Relaxed structures: CoAu5

Biaxial strain was applied to CoAu5 in the (001) plane. Positive strain is tensile. The atoms and the rest of the lattice relaxed, so that the only stress is the imposed one.

CoAu5 (P4/mmm), spin-polarized, relaxed in LDA (GPAW):
{"group": "P4/mmm", "cell": {"a": 2.837, "c": 11.785}, "sites": [["Au", "1d", 0.5, 0.5, 0.5], ["Au", "2g", 0, 0, 0.323], ["Au", "2h", 0.5, 0.5, 0.1447], ["Co", "1a", 0, 0, 0]]}

CoAu5 (P4/mmm), spin-polarized, relaxed in OFR2 (VASP):
{"group": "P4/mmm", "cell": {"a": 2.848, "c": 11.974}, "sites": [["Au", "1d", 0.5, 0.5, 0.5], ["Au", "2g", 0, 0, 0.3242], ["Au", "2h", 0.5, 0.5, 0.146], ["Co", "1a", 0, 0, 0]]}

CoAu5 (P4/mmm), spin-polarized, relaxed in r2SCAN+rVV10 (VASP):
{"group": "P4/mmm", "cell": {"a": 2.857, "c": 12.08}, "sites": [["Au", "1d", 0.5, 0.5, 0.5], ["Au", "2g", 0, 0, 0.325], ["Au", "2h", 0.5, 0.5, 0.1471], ["Co", "1a", 0, 0, 0]]}

CoAu5 (P4/mmm), -0.75% biaxial strain in the (001) plane, spin-polarized, relaxed in PBEsol (VASP):
{"group": "P4/mmm", "cell": {"a": 2.818, "c": 12.034}, "sites": [["Au", "1d", 0.5, 0.5, 0.5], ["Au", "2g", 0, 0, 0.3237], ["Au", "2h", 0.5, 0.5, 0.1459], ["Co", "1a", 0, 0, 0]]}

CoAu5 (P4/mmm), +0.75% biaxial strain in the (001) plane, spin-polarized, relaxed in PBEsol (VASP) (doubtful):
{"group": "P4/mmm", "cell": {"a": 2.86, "c": 11.745}, "sites": [["Au", "1d", 0.5, 0.5, 0.5], ["Au", "2g", 0, 0, 0.3234], ["Au", "2h", 0.5, 0.5, 0.1456], ["Co", "1a", 0, 0, 0]]}

CoAu5 (P4/mmm), +0.75% biaxial strain in the (001) plane, spin-polarized, relaxed in r2SCAN+rVV10 (VASP):
{"group": "P4/mmm", "cell": {"a": 2.879, "c": 11.946}, "sites": [["Au", "1d", 0.5, 0.5, 0.5], ["Au", "2g", 0, 0, 0.325], ["Au", "2h", 0.5, 0.5, 0.1471], ["Co", "1a", 0, 0, 0]]}

CoAu5 (P4/mmm), +1.5% biaxial strain in the (001) plane, spin-polarized, relaxed in PBEsol (VASP) (doubtful):
{"group": "P4/mmm", "cell": {"a": 2.881, "c": 11.6}, "sites": [["Au", "1d", 0.5, 0.5, 0.5], ["Au", "2g", 0, 0, 0.3232], ["Au", "2h", 0.5, 0.5, 0.1454], ["Co", "1a", 0, 0, 0]]}

CoAu5 (P4/mmm), +1.5% biaxial strain in the (001) plane, spin-polarized, relaxed in LDA (GPAW) (doubtful):
{"group": "P4/mmm", "cell": {"a": 2.879, "c": 11.499}, "sites": [["Au", "1d", 0.5, 0.5, 0.5], ["Au", "2g", 0, 0, 0.3226], ["Au", "2h", 0.5, 0.5, 0.1443], ["Co", "1a", 0, 0, 0]]}

CoAu5 (P4/mmm), +1.5% biaxial strain in the (001) plane, spin-polarized, relaxed in OFR2 (VASP):
{"group": "P4/mmm", "cell": {"a": 2.891, "c": 11.694}, "sites": [["Au", "1d", 0.5, 0.5, 0.5], ["Au", "2g", 0, 0, 0.3241], ["Au", "2h", 0.5, 0.5, 0.1458], ["Co", "1a", 0, 0, 0]]}

CoAu5 (P4/mmm), +1.5% biaxial strain in the (001) plane, spin-polarized, relaxed in r2SCAN+rVV10 (VASP) (doubtful: the run may have ended in a false, metastable or unconverged electronic or spin state):
{"group": "P4/mmm", "cell": {"a": 2.9, "c": 11.745}, "sites": [["Au", "1d", 0.5, 0.5, 0.5], ["Au", "2g", 0, 0, 0.3239], ["Au", "2h", 0.5, 0.5, 0.1454], ["Co", "1a", 0, 0, 0]]}

CoAu5 (P4/mmm), +1.5% biaxial strain in the (001) plane, other dimensions held, spin-polarized, relaxed in PBEsol (VASP):
{"group": "P4/mmm", "cell": {"a": 2.881, "c": 11.888}, "sites": [["Au", "1d", 0.5, 0.5, 0.5], ["Au", "2g", 0, 0, 0.3235], ["Au", "2h", 0.5, 0.5, 0.1455], ["Co", "1a", 0, 0, 0]]}

CoAu5 (P4/mmm), +1.5% biaxial strain in the (001) plane, other dimensions held, spin-polarized, relaxed in r2SCAN+rVV10 (VASP) (doubtful: the run may have ended in a false, metastable or unconverged electronic or spin state):
{"group": "P4/mmm", "cell": {"a": 2.9, "c": 12.078}, "sites": [["Au", "1d", 0.5, 0.5, 0.5], ["Au", "2g", 0, 0, 0.3243], ["Au", "2h", 0.5, 0.5, 0.1454], ["Co", "1a", 0, 0, 0]]}
